Cubic AgCr4MnSe8 from first principles

The starting structure is a calculated one, made by putting other elements into a structure from the Materials Project or the Crystallography Open Database and relaxing it with the learned potential PET-OMat.

PBEsol: plane-wave DFT (VASP), gave the structure
PET-OMat-S: machine-learned potential, relaxed for itself

Computing times, on virtual CPUs of a shared Intel Xeon server
Method | k-points | One run
PBEsol (VASP) | 6×6×6 | not given
r2SCAN (GPAW) | 6×6×6 | 4.8 min on 8 CPUs
v2-sregTM (VASP) | 6×6×6 | not given
HSE06 (VASP) | 3×3×3 | not given
PET-OMat-S | n/a | under 1 s on 1 CPU
PBEsol+DMFT (w2dynamics) | 6×6×6 | not given
One run is the wall time to compute the 14-atom cell from scratch, at fixed geometry with those k-points, plus any analysis of its bands, orbitals and charges, which differs between methods. DMFT's k-points and times are for primitive cells, which can have fewer atoms, and one run covers its bands and all the iterations of its loop.

The formation energy's elemental references include antiferromagnetic fcc Mn. Bulk AgCr4MnSe8 was computed with parallel spins. At its relaxed geometry under PBEsol, the lower of two antiparallel starts ends about 25 meV per magnetic atom higher, and no other order was tried. The k-mesh alone can make changes of about 3% in the density of states, so its trend here is hardly resolved.

Property | PBEsol | PET-OMat-S
Formation energy (eV/atom) | −0.419 | −0.492
Spin moment per atom (μB) | 1.14 | n/a
Volume per atom (Å³) | 20.64 | 21.70
Bulk modulus (GPa) | n/a | 68

It has no band gap in PBEsol, and the states at the Fermi level are mainly Cr d and Se p. Dynamical mean-field theory (PBEsol+DMFT in w2dynamics; U = 4.5 eV and J = 0.7 eV on Cr d; U = 6 eV and J = 0.76 eV on Mn d; a static U of 3 eV on Se p) describes the paramagnet at 600 K. Such results depend on U and J, and some true Mott insulators stay metals. The paramagnet is a metal whose carriers scatter off the localised d electrons of Mn, so no mass enhancement is given. It has unscreened d moments of up to 4.2 μB.

At 0 K, PET-OMat-S finds no imaginary vibration at the zone centre.

The crystal is cubic (F-43m). Its primitive cell in POSCAR format:
AgCr4MnSe8
1.0
-3.7106 -3.7106 5.2476
0 -7.4213 0
3.7106 -3.7106 5.2476
Cr Mn Se Ag
4 1 8 1
Direct
0.3734 0.8797 0.3734
0.3734 0.3734 0.8797
0.3734 0.3734 0.3734
0.8797 0.3734 0.3734
0.75 0.75 0.75
0.6152 0.1544 0.6152
0.6152 0.6152 0.1544
0.6152 0.6152 0.6152
0.1544 0.6152 0.6152
0.1383 0.585 0.1383
0.1383 0.1383 0.585
0.1383 0.1383 0.1383
0.585 0.1383 0.1383
0 0 0